Relaxed structures: WS2

A uniaxial stress strained WS2 along [11-20]. Positive strain is tensile. The atoms and the rest of the lattice relaxed, so that the only stress is the imposed one.

WS2 (R3m), +1.2% uniaxial strain along [11-20], relaxed in rev-vdW-DF2 (Quantum ESPRESSO):
{"group": "Cm", "cell": {"a": 5.483, "b": 3.212, "c": 6.435, "beta": 106.72}, "sites": [["S", "2a", 0.0796, 0.5, 0.743], ["S", "2a", 0.2518, 0.5, 0.2529], ["W", "2a", 0.4999, 0.5, 0.998]]}

WS2 (R3m), +1.2% uniaxial strain along [11-20], relaxed in r2SCAN+D3(BJ) (VASP):
{"group": "Cm", "cell": {"a": 5.477, "b": 3.209, "c": 6.442, "beta": 106.67}, "sites": [["S", "2a", 0.0807, 0.5, 0.746], ["S", "2a", 0.2507, 0.5, 0.2499], ["W", "2a", 0.4999, 0.5, 0.998]]}

WS2 (R3m), +1.2% uniaxial strain along [11-20], relaxed in LDA (SIESTA):
{"group": "Cm", "cell": {"a": 5.416, "b": 3.173, "c": 6.185, "beta": 107.18}, "sites": [["S", "2a", 0.0766, 0.5, 0.7338], ["S", "2a", 0.2547, 0.5, 0.2621], ["W", "2a", 0.5, 0.5, 0.998]]}

WS2 (R3m), +2.4% uniaxial strain along [11-20], relaxed in rev-vdW-DF2 (Quantum ESPRESSO):
{"group": "Cm", "cell": {"a": 5.467, "b": 3.25, "c": 6.423, "beta": 106.93}, "sites": [["S", "2a", 0.0782, 0.5, 0.7431], ["S", "2a", 0.2525, 0.5, 0.2528], ["W", "2a", 0.0006, 0, 0.998]]}

WS2 (R3m), +2.4% uniaxial strain along [11-20], relaxed in r2SCAN+D3(BJ) (VASP):
{"group": "Cm", "cell": {"a": 5.461, "b": 3.247, "c": 6.433, "beta": 106.87}, "sites": [["S", "2a", 0.0793, 0.5, 0.7462], ["S", "2a", 0.2515, 0.5, 0.2497], ["W", "2a", 0.0005, 0, 0.998]]}

WS2 (R3m), +2.4% uniaxial strain along [11-20], relaxed in LDA (SIESTA):
{"group": "Cm", "cell": {"a": 5.4, "b": 3.21, "c": 6.172, "beta": 107.31}, "sites": [["S", "2a", 0.0756, 0.5, 0.734], ["S", "2a", 0.255, 0.5, 0.2619], ["W", "2a", 0.0006, 0, 0.998]]}

WS2 (R3m), +3.6% uniaxial strain along [11-20], relaxed in rev-vdW-DF2 (Quantum ESPRESSO):
{"group": "Cm", "cell": {"a": 5.451, "b": 3.288, "c": 6.412, "beta": 107.15}, "sites": [["S", "2a", 0.0767, 0.5, 0.7432], ["S", "2a", 0.2534, 0.5, 0.2527], ["W", "2a", 0.0012, 0, 0.998]]}

WS2 (R3m), +3.6% uniaxial strain along [11-20], relaxed in r2SCAN+D3(BJ) (VASP):
{"group": "Cm", "cell": {"a": 5.445, "b": 3.285, "c": 6.424, "beta": 107.08}, "sites": [["S", "2a", 0.0779, 0.5, 0.7463], ["S", "2a", 0.2523, 0.5, 0.2495], ["W", "2a", 0.0011, 0, 0.998]]}

WS2 (R3m), +3.6% uniaxial strain along [11-20], relaxed in LDA (SIESTA):
{"group": "Cm", "cell": {"a": 5.383, "b": 3.248, "c": 6.161, "beta": 107.53}, "sites": [["S", "2a", 0.0741, 0.5, 0.734], ["S", "2a", 0.2559, 0.5, 0.2619], ["W", "2a", 0.0013, 0, 0.998]]}

WS2 (R3m), +3.6% uniaxial strain along [11-20], other dimensions held, relaxed in rev-vdW-DF2 (Quantum ESPRESSO):
{"group": "Cm", "cell": {"a": 5.497, "b": 3.288, "c": 6.445, "beta": 106.52}, "sites": [["S", "2a", 0.2506, 0, 0.75], ["S", "2a", 0.4189, 0, 0.2541], ["W", "2a", 0.4992, 0.5, 0.002]]}

WS2 (R3m), +3.6% uniaxial strain along [11-20], other dimensions held, relaxed in r2SCAN+D3(BJ) (VASP):
{"group": "Cm", "cell": {"a": 5.492, "b": 3.285, "c": 6.451, "beta": 106.49}, "sites": [["S", "2a", 0.2515, 0, 0.7528], ["S", "2a", 0.4178, 0, 0.2513], ["W", "2a", 0.4993, 0.5, 0.002]]}

WS2 (R3m), +3.6% uniaxial strain along [11-20], other dimensions held, relaxed in LDA (SIESTA):
{"group": "Cm", "cell": {"a": 5.43, "b": 3.248, "c": 6.198, "beta": 106.98}, "sites": [["S", "2a", 0.2477, 0, 0.741], ["S", "2a", 0.4219, 0, 0.2631], ["W", "2a", 0.4991, 0.5, 0.002]]}
